Computed properties of CaMgTl2I6 (Pm)

This crystal was derived from CaTlI3 (P21/m) by replacing 50% of the Ca by Mg in an ordered pattern.

Our DFT code relaxed the cell in r2SCAN+rVV10, with our DFT code's soft PAW datasets, plane waves to 500 eV, Gaussian smearing of 0.02 eV. That geometry also served for the hybrid HSE06 (VASP). A copy was also relaxed with rVV10 (our DFT code).

Computing times, on virtual CPUs of a shared AMD EPYC server
Method | k-points | One run
r2SCAN+rVV10 (our DFT code) | 3×5×3 | 56 s on 2 CPUs
r2SCAN+rVV10 (VASP) | 3×5×3 | not given
rVV10 (our DFT code) | 3×5×3 | 57 s on 1 CPU
r2SCAN+rVV10+SOC (our DFT code) | 3×5×3 | 87 s on 4 CPUs
HSE06 (VASP) | 2×3×2 | not given
DD-RSH-CAM (VASP) | 2×3×2 | not given
One run is the wall time to compute the 10-atom cell from scratch, at fixed geometry with those k-points, plus any analysis of its bands, orbitals and charges, which differs between methods. One run of DD-RSH-CAM (VASP) leaves out the run for its permittivity.

Spin-orbit coupling is left out of the properties listed below, though the crystal holds I and Tl. The formation energy's elemental references include the I2 molecule.

Property | r2SCAN+rVV10 | HSE06 | rVV10
Band gap (eV) | 3.13 | 3.48 | 2.54
Formation energy (eV/atom) | −1.418 | n/a | −1.348
Volume per atom (Å³) | 38.86 | n/a | 39.38
Bulk modulus (GPa) | n/a | n/a | 18
Harmonic-mean electron mass (m_e) | n/a | n/a | 0.564
Harmonic-mean hole mass (m_e) | 0.64 | n/a | 0.64

In r2SCAN+rVV10 the gap is indirect; the valence edge is mainly I p; the conduction edge is mainly Tl p and Mg s. LDA in the program GPAW disagrees on the volume per atom, giving 35.96 Å³.

At 0 K, r2SCAN+rVV10 finds no imaginary vibration at the zone centre. Its r2SCAN+rVV10 energy of mixing from CaTlI3 and MgTlI3 in the P21/m structure is +6 meV/atom.

The crystal is monoclinic (Pm). Its primitive cell in POSCAR format:
CaMgTl2I6
1.0
9.7055 0 0.4807
0 4.453 0
-1.5443 0 8.9145
Mg Ca I Tl
1 1 6 2
Direct
0.3464 0.75 0.8358
0.649 0.25 0.1552
0.0601 0.75 0.7318
0.9528 0.25 0.2875
0.5976 0.75 0.3768
0.3944 0.25 0.6382
0.6606 0.75 0.9133
0.3235 0.25 0.0595
0.2073 0.75 0.3791
0.8083 0.25 0.6229